Relaxed structures: H2MnO2

Biaxial strain was applied to H2MnO2 in the (001) plane. Positive strain is tensile. The atoms and the rest of the lattice relaxed, so that the only stress is the imposed one.

H2MnO2 (C2/m), spin-polarized, relaxed in vdW-DF-C09 (SIESTA):
{"group": "C2/m", "cell": {"a": 5.681, "b": 3.292, "c": 4.408, "beta": 90.19}, "sites": [["H", "4i", 0.1663, 0.5, 0.4664], ["Mn", "2a", 0, 0, 0], ["O", "4i", 0.1663, 0.5, 0.2414]]}

H2MnO2 (C2/m), -1% biaxial strain in the (001) plane, spin-polarized, relaxed in rev-vdW-DF2 (VASP):
{"group": "C2/m", "cell": {"a": 5.664, "b": 3.284, "c": 4.661, "beta": 90.25}, "sites": [["H", "4i", 0.1665, 0.5, 0.4439], ["Mn", "2a", 0, 0, 0], ["O", "4i", 0.1664, 0.5, 0.2337]]}

H2MnO2 (C2/m), -1% biaxial strain in the (001) plane, spin-polarized, relaxed in vdW-DF-C09 (SIESTA):
{"group": "C2/m", "cell": {"a": 5.62, "b": 3.26, "c": 4.444, "beta": 90.09}, "sites": [["H", "4i", 0.1661, 0.5, 0.4661], ["Mn", "2a", 0, 0, 0], ["O", "4i", 0.1662, 0.5, 0.243]]}

H2MnO2 (C2/m), -2% biaxial strain in the (001) plane, spin-polarized, relaxed in rev-vdW-DF2 (VASP):
{"group": "C2/m", "cell": {"a": 5.607, "b": 3.251, "c": 4.697, "beta": 90.29}, "sites": [["H", "4i", 0.1665, 0.5, 0.4437], ["Mn", "2a", 0, 0, 0], ["O", "4i", 0.1665, 0.5, 0.2351]]}

H2MnO2 (C2/m), -2% biaxial strain in the (001) plane, spin-polarized, relaxed in vdW-DF-C09 (SIESTA):
{"group": "C2/m", "cell": {"a": 5.563, "b": 3.227, "c": 4.488, "beta": 90.21}, "sites": [["H", "4i", 0.1663, 0.5, 0.4652], ["Mn", "2a", 0, 0, 0], ["O", "4i", 0.1664, 0.5, 0.2443]]}

H2MnO2 (C2/m), -3% biaxial strain in the (001) plane, spin-polarized, relaxed in rev-vdW-DF2 (VASP):
{"group": "C2/m", "cell": {"a": 5.55, "b": 3.218, "c": 4.734, "beta": 90.33}, "sites": [["H", "4i", 0.1666, 0.5, 0.4435], ["Mn", "2a", 0, 0, 0], ["O", "4i", 0.1666, 0.5, 0.2365]]}

H2MnO2 (C2/m), -3% biaxial strain in the (001) plane, spin-polarized, relaxed in vdW-DF-C09 (SIESTA):
{"group": "C2/m", "cell": {"a": 5.506, "b": 3.194, "c": 4.532, "beta": 90.3}, "sites": [["H", "4i", 0.1664, 0.5, 0.4643], ["Mn", "2a", 0, 0, 0], ["O", "4i", 0.1665, 0.5, 0.2456]]}

H2MnO2 (C2/m), -3% biaxial strain in the (001) plane, other dimensions held, spin-polarized, relaxed in rev-vdW-DF2 (VASP):
{"group": "C2/m", "cell": {"a": 5.55, "b": 3.218, "c": 4.623, "beta": 90.21}, "sites": [["H", "4i", 0.1663, 0.5, 0.4525], ["Mn", "2a", 0, 0, 0], ["O", "4i", 0.1662, 0.5, 0.2405]]}

H2MnO2 (C2/m), -3% biaxial strain in the (001) plane, other dimensions held, spin-polarized, relaxed in vdW-DF-C09 (SIESTA):
{"group": "C2/m", "cell": {"a": 5.506, "b": 3.194, "c": 4.409, "beta": 90.21}, "sites": [["H", "4i", 0.1662, 0.5, 0.4741], ["Mn", "2a", 0, 0, 0], ["O", "4i", 0.1661, 0.5, 0.2493]]}
